Hf3WSi2C6 (P3m1)

This crystal was modelled from Nb3WSi2C6 (P3m1; itself made from SiC by substitution) by replacing Nb by Hf.

The geometry is from r2SCAN (VASP, 520 eV cutoff) under symmetry constraints. Single-point runs followed with the hybrid HSE06 (VASP). Values from PBEsol (GPAW) and the machine-learned potential MACE-MPA-0 follow a separate relaxation.

Computing times, on virtual CPUs of a shared Intel Xeon server
Method | k-points | One run
r2SCAN (VASP) | 12×12×2 | not given
PBEsol (GPAW) | 12×12×2 | 95 s on 4 CPUs
r2SCAN+rVV10 (VASP) | 12×12×2 | not given
HSE06 (VASP) | 12×12×2 | not given
MACE-MPA-0 | n/a | under 1 s on 1 CPU
One run is the wall time to compute the 12-atom cell from scratch, at fixed geometry with those k-points, plus any analysis of its bands, orbitals and charges, which differs between methods. HSE06 (VASP) takes its exact exchange from every second k-point along each axis.

A machine-learned potential finds that this structure, once disturbed, distorts and gains at least 202 meV per atom. The formation energy's elemental references include diamond-cubic C. HSE06 tends to make a metal's bands too wide and its moments too large, so a GGA is often nearer to measurement. The density of states is a broadened average over interpolated bands, and can be 20% or more from the value at the Fermi level itself.

Trigonal, P3m1 (No. 156), with a = 3.327 Å, c = 16.892 Å
C 1b (1/3, 2/3, 0.8548), 1b (1/3, 2/3, 0.3964), 1c (2/3, 1/3, 0.7077), 1a (0, 0, 0.2181), 1a (0, 0, 0.5397), 1c (2/3, 1/3, 0.0369)
Si 1c (2/3, 1/3, 0.8240), 1b (1/3, 2/3, 0.5049)
Hf 1a (0, 0, 0.3460), 1c (2/3, 1/3, 0.1668), 1b (1/3, 2/3, 0.9885)
W 1a (0, 0, 0.6625)

Method | Formation energy (eV/atom) | Volume per atom (Å³) | Bulk modulus (GPa) | Density of states within 0.4 eV of E_F (states/eV per atom)
r2SCAN | −0.075 | 13.49 | n/a | 0.31
HSE06 | n/a | n/a | n/a | 0.25
PBEsol | 0.098 | 13.39 | n/a | 0.33
MACE-MPA-0 | −0.021 | 13.59 | 159 | n/a

It has no band gap in r2SCAN, and the states at the Fermi level are mainly W d and Hf d. It has none in HSE06 either.

At 0 K, MACE-MPA-0 finds no imaginary vibration in a supercell of 48 atoms.